Relaxed structures: SrAu6Ga4

In SrAu6Ga4, one Ga atom in 12 (9-fold site) was replaced by Cd, In or Sn. All runs used one cell of 33 atoms, in which the atoms and the lattice relaxed.

SrAu6Ga4 (P-6m2), relaxed in r2SCAN:
{"group": "P-6m2", "cell": {"a": 7.424, "c": 4.35}, "sites": [["Au", "3j", 0.5358, 0.0716, 0], ["Au", "3k", 0.1979, 0.3957, 0.5], ["Ga", "1c", "1/3", "2/3", 0], ["Ga", "3k", 0.401, 0.2005, 0.5], ["Sr", "1a", 0, 0, 0]]}

SrAu6Ga4 (P-6m2), relaxed in PBEsol:
{"group": "P-6m2", "cell": {"a": 7.388, "c": 4.29}, "sites": [["Au", "3j", 0.5362, 0.0724, 0], ["Au", "3k", 0.1992, 0.3983, 0.5], ["Ga", "1c", "1/3", "2/3", 0], ["Ga", "3k", 0.3984, 0.1992, 0.5], ["Sr", "1a", 0, 0, 0]]}

SrAu6Ga4 (P-6m2), relaxed in HSE06:
{"group": "P-6m2", "cell": {"a": 7.443, "c": 4.36}, "sites": [["Au", "3j", 0.5365, 0.073, 0], ["Au", "3k", 0.1997, 0.3994, 0.5], ["Ga", "1c", "1/3", "2/3", 0], ["Ga", "3k", 0.3982, 0.1991, 0.5], ["Sr", "1a", 0, 0, 0]]}

SrAu6Ga4 (P-6m2), relaxed in HSE12:
{"group": "P-6m2", "cell": {"a": 7.435, "c": 4.356}, "sites": [["Au", "3j", 0.5366, 0.0731, 0], ["Au", "3k", 0.2001, 0.4001, 0.5], ["Ga", "1c", "1/3", "2/3", 0], ["Ga", "3k", 0.3978, 0.1989, 0.5], ["Sr", "1a", 0, 0, 0]]}

Cd substituting for Ga (9-fold site) in SrAu6Ga4 (P-6m2), 1 in 12, relaxed in r2SCAN:
{"group": "R32", "cell": {"a": 12.933, "c": 13.087}, "sites": [["Au", "9d", 0, 0.8612, 0], ["Au", "9e", 0, 0.216, 0.5], ["Au", "18f", 0.0044, 0.8656, 0.3234], ["Au", "18f", 0.0083, 0.2032, 0.837], ["Cd", "3b", 0, 0, 0.5], ["Ga", "6c", 0, 0, 0.1619], ["Ga", "9d", 0, 0.4626, 0], ["Ga", "18f", 0.0035, 0.4704, 0.3329], ["Sr", "9e", 0, 0.6729, 0.5]]}

Cd substituting for Ga (9-fold site) in SrAu6Ga4 (P-6m2), 1 in 12, relaxed in PBEsol:
{"group": "R32", "cell": {"a": 12.852, "c": 12.921}, "sites": [["Au", "9d", 0, 0.214, 0], ["Au", "9e", 0, 0.8638, 0.5], ["Au", "18f", 0.0028, 0.866, 0.8245], ["Au", "18f", 0.0057, 0.2031, 0.3358], ["Cd", "3a", 0, 0, 0], ["Ga", "6c", 0, 0, 0.3373], ["Ga", "9e", 0, 0.465, 0.5], ["Ga", "18f", 0.0021, 0.4701, 0.8331], ["Sr", "9d", 0, 0.6719, 0]]}

Cd substituting for Ga (9-fold site) in SrAu6Ga4 (P-6m2), 1 in 12, relaxed in HSE06:
{"group": "R32", "cell": {"a": 12.957, "c": 13.144}, "sites": [["Au", "9d", 0, 0.8636, 0], ["Au", "9e", 0, 0.2161, 0.5], ["Au", "18f", 0.004, 0.8673, 0.3232], ["Au", "18f", 0.0071, 0.2034, 0.8369], ["Cd", "3b", 0, 0, 0.5], ["Ga", "6c", 0, 0, 0.1618], ["Ga", "9d", 0, 0.4641, 0], ["Ga", "18f", 0.0033, 0.4712, 0.3333], ["Sr", "9e", 0, 0.6726, 0.5]]}

Cd substituting for Ga (9-fold site) in SrAu6Ga4 (P-6m2), 1 in 12, relaxed in HSE12:
{"group": "R32", "cell": {"a": 12.942, "c": 13.141}, "sites": [["Au", "9d", 0, 0.8637, 0], ["Au", "9e", 0, 0.2162, 0.5], ["Au", "18f", 0.0041, 0.8678, 0.323], ["Au", "18f", 0.0069, 0.2034, 0.8371], ["Cd", "3b", 0, 0, 0.5], ["Ga", "6c", 0, 0, 0.1616], ["Ga", "9d", 0, 0.4641, 0], ["Ga", "18f", 0.0035, 0.4715, 0.3335], ["Sr", "9e", 0, 0.6728, 0.5]]}

In substituting for Ga (9-fold site) in SrAu6Ga4 (P-6m2), 1 in 12, relaxed in r2SCAN:
{"group": "R32", "cell": {"a": 12.937, "c": 13.103}, "sites": [["Au", "9d", 0, 0.2145, 0], ["Au", "9e", 0, 0.8615, 0.5], ["Au", "18f", 0.0035, 0.8651, 0.822], ["Au", "18f", 0.0065, 0.2032, 0.337], ["Ga", "6c", 0, 0, 0.3389], ["Ga", "9e", 0, 0.4635, 0.5], ["Ga", "18f", 0.0028, 0.4697, 0.8333], ["In", "3a", 0, 0, 0], ["Sr", "9d", 0, 0.6729, 0]]}

In substituting for Ga (9-fold site) in SrAu6Ga4 (P-6m2), 1 in 12, relaxed in PBEsol:
{"group": "R32", "cell": {"a": 12.859, "c": 12.945}, "sites": [["Au", "9d", 0, 0.8639, 0], ["Au", "9e", 0, 0.2135, 0.5], ["Au", "18f", 0.0025, 0.8658, 0.3229], ["Au", "18f", 0.0053, 0.2035, 0.836], ["Ga", "6c", 0, 0, 0.1617], ["Ga", "9d", 0, 0.4653, 0], ["Ga", "18f", 0.0018, 0.4699, 0.3331], ["In", "3b", 0, 0, 0.5], ["Sr", "9e", 0, 0.6717, 0.5]]}

In substituting for Ga (9-fold site) in SrAu6Ga4 (P-6m2), 1 in 12, relaxed in HSE06:
{"group": "R32", "cell": {"a": 12.958, "c": 13.151}, "sites": [["Au", "9d", 0, 0.8643, 0], ["Au", "9e", 0, 0.2145, 0.5], ["Au", "18f", 0.003, 0.8667, 0.323], ["Au", "18f", 0.0059, 0.2036, 0.8364], ["Ga", "6c", 0, 0, 0.1619], ["Ga", "9d", 0, 0.465, 0], ["Ga", "18f", 0.0022, 0.4704, 0.3331], ["In", "3b", 0, 0, 0.5], ["Sr", "9e", 0, 0.6714, 0.5]]}

In substituting for Ga (9-fold site) in SrAu6Ga4 (P-6m2), 1 in 12, relaxed in HSE12:
{"group": "R32", "cell": {"a": 12.943, "c": 13.14}, "sites": [["Au", "9d", 0, 0.2144, 0], ["Au", "9e", 0, 0.8647, 0.5], ["Au", "18f", 0.003, 0.867, 0.8232], ["Au", "18f", 0.0058, 0.2037, 0.3363], ["Ga", "6c", 0, 0, 0.3379], ["Ga", "9e", 0, 0.4652, 0.5], ["Ga", "18f", 0.0021, 0.4705, 0.8332], ["In", "3a", 0, 0, 0], ["Sr", "9d", 0, 0.6713, 0]]}

Sn substituting for Ga (9-fold site) in SrAu6Ga4 (P-6m2), 1 in 12, relaxed in r2SCAN:
{"group": "R32", "cell": {"a": 12.922, "c": 13.177}, "sites": [["Au", "9d", 0, 0.8616, 0], ["Au", "9e", 0, 0.214, 0.5], ["Au", "18f", 0.0031, 0.8643, 0.3189], ["Au", "18f", 0.0058, 0.2033, 0.8367], ["Ga", "6c", 0, 0, 0.1593], ["Ga", "9d", 0, 0.4633, 0], ["Ga", "18f", 0.0023, 0.4688, 0.3331], ["Sn", "3b", 0, 0, 0.5], ["Sr", "9e", 0, 0.6728, 0.5]]}

Sn substituting for Ga (9-fold site) in SrAu6Ga4 (P-6m2), 1 in 12, relaxed in PBEsol:
{"group": "R32", "cell": {"a": 12.844, "c": 13.019}, "sites": [["Au", "9d", 0, 0.8637, 0], ["Au", "9e", 0, 0.2133, 0.5], ["Au", "18f", 0.0022, 0.8653, 0.3202], ["Au", "18f", 0.0047, 0.2035, 0.8359], ["Ga", "6c", 0, 0, 0.16], ["Ga", "9d", 0, 0.465, 0], ["Ga", "18f", 0.0015, 0.4691, 0.333], ["Sn", "3b", 0, 0, 0.5], ["Sr", "9e", 0, 0.6718, 0.5]]}

Sn substituting for Ga (9-fold site) in SrAu6Ga4 (P-6m2), 1 in 12, relaxed in HSE06:
{"group": "R32", "cell": {"a": 12.952, "c": 13.194}, "sites": [["Au", "9d", 0, 0.2133, 0], ["Au", "9e", 0, 0.8647, 0.5], ["Au", "18f", 0.002, 0.8655, 0.8209], ["Au", "18f", 0.0044, 0.2035, 0.3356], ["Ga", "6c", 0, 0, 0.3392], ["Ga", "9e", 0, 0.4654, 0.5], ["Ga", "18f", 0.0011, 0.4691, 0.8331], ["Sn", "3a", 0, 0, 0], ["Sr", "9d", 0, 0.6711, 0]]}

Sn substituting for Ga (9-fold site) in SrAu6Ga4 (P-6m2), 1 in 12, relaxed in HSE12:
{"group": "R32", "cell": {"a": 12.942, "c": 13.173}, "sites": [["Au", "9d", 0, 0.2132, 0], ["Au", "9e", 0, 0.8652, 0.5], ["Au", "18f", 0.002, 0.8658, 0.8213], ["Au", "18f", 0.0043, 0.2035, 0.3355], ["Ga", "6c", 0, 0, 0.3389], ["Ga", "9e", 0, 0.4657, 0.5], ["Ga", "18f", 0.001, 0.4693, 0.8331], ["Sn", "3a", 0, 0, 0], ["Sr", "9d", 0, 0.6708, 0]]}
